Relaxed structures: YbMgSn

Films of YbMgSn with (10-10) faces were cut to different thicknesses. Each has the bulk's composition, and bare surfaces. The in-plane lattice was held at the bulk's, and all atoms relaxed.

YbMgSn (P-62m), relaxed in r2SCAN:
{"group": "P-62m", "cell": {"a": 7.571, "c": 4.677}, "sites": [["Mg", "3g", 0, 0.7547, 0.5], ["Sn", "1a", 0, 0, 0], ["Sn", "2d", "1/3", "2/3", 0.5], ["Yb", "3f", 0, 0.4271, 0]]}

YbMgSn (P-62m), relaxed in PBEsol:
{"group": "P-62m", "cell": {"a": 7.501, "c": 4.633}, "sites": [["Mg", "3f", 0, 0.7549, 0], ["Sn", "1b", 0, 0, 0.5], ["Sn", "2c", "1/3", "2/3", 0], ["Yb", "3g", 0, 0.4279, 0.5]]}

The (10-10) surface of YbMgSn (P-62m), 6.5 Å film, relaxed in r2SCAN:
9
Lattice="7.5688 0 0 0 4.6793 0 0 0 18.5626" pbc="T T F"
Yb 1.98 0 6.555
Sn 0.059 2.34 6.979
Mg 4.857 2.34 7.663
Sn 3.755 0 9.281
Yb 7.043 0 9.281
Mg 1.899 2.34 9.281
Mg 4.857 2.34 10.9
Sn 0.059 2.34 11.584
Yb 1.98 0 12.008

The (10-10) surface of YbMgSn (P-62m), 6.5 Å film, relaxed in PBEsol:
9
Lattice="7.4987 0 0 0 4.636 0 0 0 18.5626" pbc="T T F"
Yb 1.998 0 6.579
Sn 0.061 2.318 6.965
Mg 4.787 2.318 7.652
Sn 3.718 0 9.281
Yb 6.969 0 9.281
Mg 1.867 2.318 9.281
Mg 4.787 2.318 10.911
Sn 0.061 2.318 11.598
Yb 1.998 0 11.984

The (10-10) surface of YbMgSn (P-62m), 13.0 Å film, relaxed in r2SCAN:
18
Lattice="7.5688 0 0 0 4.6793 0 0 0 25.0567" pbc="T T F"
Yb 1.972 0 6.525
Sn 0.034 2.34 6.978
Mg 4.806 2.34 7.581
Sn 3.786 0 9.199
Yb 7.022 0 9.195
Mg 1.928 2.34 9.186
Mg 4.727 2.34 10.836
Sn 0.023 2.34 11.444
Yb 2.194 0 12.028
Yb 5.978 0 13.029
Sn 3.808 2.34 13.613
Mg 0.943 2.34 14.221
Sn 0.001 0 15.858
Yb 3.237 0 15.862
Mg 5.712 2.34 15.871
Mg 1.021 2.34 17.476
Sn 3.818 2.34 18.078
Yb 5.757 0 18.532

The (10-10) surface of YbMgSn (P-62m), 13.0 Å film, relaxed in PBEsol:
18
Lattice="7.4987 0 0 0 4.636 0 0 0 25.0567" pbc="T T F"
Yb 1.987 0 6.583
Sn 0.034 2.318 7.007
Mg 4.74 2.318 7.6
Sn 3.752 0 9.239
Yb 6.963 0 9.23
Mg 1.907 2.318 9.227
Mg 4.678 2.318 10.847
Sn 0.02 2.318 11.455
Yb 2.165 0 12.046
Yb 5.914 0 13.011
Sn 3.769 2.318 13.602
Mg 0.928 2.318 14.21
Sn 0.002 0 15.818
Yb 3.213 0 15.826
Mg 5.657 2.318 15.83
Mg 0.99 2.318 17.456
Sn 3.784 2.318 18.05
Yb 5.737 0 18.473

The (10-10) surface of YbMgSn (P-62m), 19.5 Å film, relaxed in r2SCAN:
27
Lattice="7.5688 0 0 0 4.6793 0 0 0 31.5508" pbc="T T F"
Yb 1.967 0 6.493
Sn 0.026 2.34 6.951
Mg 4.788 2.34 7.529
Mg 1.922 2.34 9.146
Sn 3.782 0 9.172
Yb 7.011 0 9.151
Mg 4.724 2.34 10.792
Sn 0.013 2.34 11.399
Yb 2.182 0 11.983
Yb 5.973 0 12.962
Sn 3.802 2.34 13.579
Mg 0.941 2.34 14.156
Sn 0.016 0 15.775
Yb 3.252 0 15.775
Mg 5.725 2.34 15.775
Mg 0.941 2.34 17.394
Sn 3.802 2.34 17.972
Yb 5.973 0 18.588
Yb 2.182 0 19.567
Sn 0.013 2.34 20.152
Mg 4.724 2.34 20.759
Sn 3.782 0 22.379
Yb 7.011 0 22.4
Mg 1.922 2.34 22.405
Mg 4.788 2.34 24.022
Sn 0.026 2.34 24.6
Yb 1.967 0 25.058

The (10-10) surface of YbMgSn (P-62m), 19.5 Å film, relaxed in PBEsol:
27
Lattice="7.4987 0 0 0 4.636 0 0 0 31.5508" pbc="T T F"
Yb 1.976 0 6.585
Sn 0.027 2.318 7.017
Mg 4.725 2.318 7.581
Sn 3.747 0 9.24
Yb 6.952 0 9.218
Mg 1.901 2.318 9.222
Mg 4.677 2.318 10.837
Sn 0.009 2.318 11.442
Yb 2.159 0 12.034
Yb 5.911 0 12.985
Sn 3.768 2.318 13.599
Mg 0.932 2.318 14.175
Sn 0.016 0 15.775
Yb 3.231 0 15.775
Mg 5.673 2.318 15.775
Mg 0.932 2.318 17.375
Sn 3.768 2.318 17.951
Yb 5.911 0 18.566
Yb 2.159 0 19.517
Sn 0.009 2.318 20.108
Mg 4.677 2.318 20.713
Sn 3.747 0 22.311
Yb 6.952 0 22.332
Mg 1.901 2.318 22.329
Mg 4.725 2.318 23.969
Sn 0.027 2.318 24.534
Yb 1.976 0 24.966
